Relaxed structures: SnSeO5

In SnSeO5, a fraction x of the Se atoms was replaced by Te. Every composition used one cell of 14 atoms with 2 of these sites, and the atoms and the lattice relaxed.

SnSeO5 (C2/c), relaxed in HSE06 (VASP):
{"group": "C2/c", "cell": {"a": 7.057, "b": 8.802, "c": 7.192, "beta": 114.56}, "sites": [["O", "4e", 0, 0.077, 0.25], ["O", "8f", 0.0997, 0.2215, 0.625], ["O", "8f", 0.1806, 0.435, 0.9157], ["Se", "4e", 0, 0.3273, 0.75], ["Sn", "4a", 0, 0, 0]]}

SnSeO5 (C2/c), relaxed in r2SCAN+rVV10 (VASP):
{"group": "C2/c", "cell": {"a": 6.913, "b": 8.716, "c": 7.128, "beta": 113.94}, "sites": [["O", "4e", 0, 0.0835, 0.25], ["O", "8f", 0.113, 0.22, 0.6314], ["O", "8f", 0.1784, 0.4363, 0.9252], ["Se", "4e", 0, 0.3273, 0.75], ["Sn", "4a", 0, 0, 0]]}

Sn2TeSeO10 (C2), relaxed in PBEsol (VASP) (doubtful: two programs disagree under PBEsol):
{"group": "C2", "cell": {"a": 6.93, "b": 9.2, "c": 7.246, "beta": 113.66}, "sites": [["O", "2a", 0, 0.0795, 0], ["O", "2b", 0, 0.9215, 0.5], ["O", "4c", 0.115, 0.7864, 0.8816], ["O", "4c", 0.1275, 0.2023, 0.3733], ["O", "4c", 0.1795, 0.5808, 0.1752], ["O", "4c", 0.1913, 0.431, 0.6951], ["Se", "2a", 0, 0.6848, 0], ["Sn", "4c", 0.0014, 0.9985, 0.7529], ["Te", "2b", 0, 0.3161, 0.5]]}

Sn2TeSeO10 (C2), relaxed in r2SCAN (VASP) (doubtful: two programs disagree under PBEsol):
{"group": "C2", "cell": {"a": 6.947, "b": 9.126, "c": 7.252, "beta": 113.31}, "sites": [["O", "2a", 0, 0.0768, 0], ["O", "2b", 0, 0.9246, 0.5], ["O", "4c", 0.1097, 0.7841, 0.8795], ["O", "4c", 0.1203, 0.205, 0.3702], ["O", "4c", 0.1784, 0.5773, 0.1705], ["O", "4c", 0.1916, 0.4337, 0.69], ["Se", "2a", 0, 0.6815, 0], ["Sn", "4c", 0.0021, 0.9986, 0.7532], ["Te", "2b", 0, 0.3199, 0.5]]}

Sn2TeSeO10 (C2), relaxed in r2SCAN+rVV10 (VASP):
{"group": "C2", "cell": {"a": 6.828, "b": 9.063, "c": 7.196, "beta": 112.74}, "sites": [["O", "2a", 0, 0.0796, 0], ["O", "2b", 0, 0.9224, 0.5], ["O", "4c", 0.1157, 0.7851, 0.8817], ["O", "4c", 0.1279, 0.2037, 0.3741], ["O", "4c", 0.1769, 0.5769, 0.1739], ["O", "4c", 0.1894, 0.4335, 0.6954], ["Se", "2a", 0, 0.6817, 0], ["Sn", "4c", 0.0022, 0.999, 0.7534], ["Te", "2b", 0, 0.3201, 0.5]]}

SnTeO5 (C2/c), relaxed in PBEsol (VASP) (doubtful: two programs disagree under PBEsol):
{"group": "C2/c", "cell": {"a": 6.747, "b": 9.58, "c": 7.326, "beta": 112.7}, "sites": [["O", "4e", 0, 0.0737, 0.25], ["O", "8f", 0.1354, 0.1957, 0.6254], ["O", "8f", 0.1903, 0.4141, 0.946], ["Sn", "4a", 0, 0, 0], ["Te", "4e", 0, 0.3038, 0.75]]}

SnTeO5 (C2/c), relaxed in r2SCAN (VASP) (doubtful: two programs disagree under PBEsol):
{"group": "C2/c", "cell": {"a": 6.852, "b": 9.429, "c": 7.321, "beta": 112.17}, "sites": [["O", "4e", 0, 0.0716, 0.25], ["O", "8f", 0.124, 0.2008, 0.621], ["O", "8f", 0.1901, 0.4219, 0.9395], ["Sn", "4a", 0, 0, 0], ["Te", "4e", 0, 0.312, 0.75]]}

SnTeO5 (C2/c), relaxed in r2SCAN+rVV10 (VASP):
{"group": "C2/c", "cell": {"a": 6.548, "b": 9.511, "c": 7.275, "beta": 111.39}, "sites": [["O", "4e", 0, 0.074, 0.25], ["O", "8f", 0.1397, 0.1943, 0.6283], ["O", "8f", 0.1854, 0.4144, 0.9466], ["Sn", "4a", 0, 0, 0], ["Te", "4e", 0, 0.305, 0.75]]}
